Ba2Rh2Ga (R-3m)

The starting structure is a calculated one from the Alexandria database (agm005870251).

Method
Our DFT code relaxed the cell in r2SCAN, with our DFT code's soft PAW datasets, plane waves to 500 eV, Gaussian smearing of 0.1 eV. A copy was also relaxed with the hybrid HSE06 (our DFT code), PBEsol (our DFT code) and the machine-learned potential SevenNet-0.

Computing times, on virtual CPUs of a shared AMD EPYC server
Method | k-points | One run
r2SCAN (our DFT code) | 10×10×10 | 92 s on 1 CPU
r2SCAN (VASP) | 10×10×10 | not given
PBEsol (our DFT code) | 10×10×10 | 58 s on 1 CPU
MVS (VASP) | 10×10×10 | not given
r2SCAN+SOC (our DFT code) | 10×10×10 | 2.1 min on 2 CPUs
HSE06 (our DFT code) | 10×10×10 | 43 s on 16 CPUs
SevenNet-0 | n/a | under 1 s on 1 CPU
One run is the wall time to compute the 5-atom cell from scratch, at fixed geometry with those k-points, plus any analysis of its bands, orbitals and charges, which differs between methods.

HSE06 tends to make a metal's bands too wide and its moments too large, so a GGA is often nearer to measurement. The density of states is a broadened average over interpolated bands, and can be 20% or more from the value at the Fermi level itself.

Properties
Property | r2SCAN | HSE06 | PBEsol | SevenNet-0
Formation energy (eV/atom) | −0.482 | −0.578 | −0.425 | −0.599
Volume per atom (Å³) | 33.03 | 33.16 | 31.69 | 35.05
Density of states at E_F (states/eV per atom) | 0.55 | 0.45 | 0.67 | n/a
Highest phonon at Γ (cm⁻¹) | n/a | n/a | 217 | 221

It has no band gap in r2SCAN. It has none in HSE06 either.

Stability
At 0 K, PBEsol finds almost no stiffness against one strain.

Structure
data_Ba2Rh2Ga
_symmetry_space_group_name_H-M 'R-3m'
_symmetry_Int_Tables_number 166
_cell_length_a 4.386
_cell_length_b 4.386
_cell_length_c 29.742
_cell_angle_alpha 90
_cell_angle_beta 90
_cell_angle_gamma 120
loop_
_atom_site_label
_atom_site_fract_x
_atom_site_fract_y
_atom_site_fract_z
Ga1 0 0 0
Rh1 0 0 0.3154
Ba1 0 0 0.4181